Relaxed structures: LiPb

In LiPb, every Pb atom was replaced by Ag or In. Each began in the structure of LiPb, and the atoms and the lattice relaxed within its symmetry.

LiPb (Pm-3m), relaxed in revPBE+D3(BJ) (CP2K):
{"group": "Pm-3m", "cell": {"a": 3.477}, "sites": [["Li", "1a", 0, 0, 0], ["Pb", "1b", 0.5, 0.5, 0.5]]}

LiAg (Pm-3m), relaxed in revPBE+D3(BJ) (CP2K):
{"group": "Pm-3m", "cell": {"a": 3.029}, "sites": [["Ag", "1b", 0.5, 0.5, 0.5], ["Li", "1a", 0, 0, 0]]}

LiIn (Pm-3m), relaxed in PBE (VASP):
{"group": "Pm-3m", "cell": {"a": 3.396}, "sites": [["In", "1b", 0.5, 0.5, 0.5], ["Li", "1a", 0, 0, 0]]}

LiIn (Pm-3m), relaxed in revPBE+D3(BJ) (CP2K):
{"group": "Pm-3m", "cell": {"a": 3.303}, "sites": [["In", "1b", 0.5, 0.5, 0.5], ["Li", "1a", 0, 0, 0]]}

LiIn (Pm-3m), held on the lattice of LiPb, relaxed in PBE (VASP):
{"group": "Pm-3m", "cell": {"a": 3.564}, "sites": [["In", "1b", 0.5, 0.5, 0.5], ["Li", "1a", 0, 0, 0]]}

LiIn (Pm-3m), held on the lattice of LiPb, relaxed in r2SCAN (GPAW):
{"group": "Pm-3m", "cell": {"a": 3.538}, "sites": [["In", "1b", 0.5, 0.5, 0.5], ["Li", "1a", 0, 0, 0]]}

LiIn (Pm-3m), held on the lattice of LiPb, relaxed in revPBE+D3(BJ) (CP2K):
{"group": "Pm-3m", "cell": {"a": 3.477}, "sites": [["In", "1b", 0.5, 0.5, 0.5], ["Li", "1a", 0, 0, 0]]}
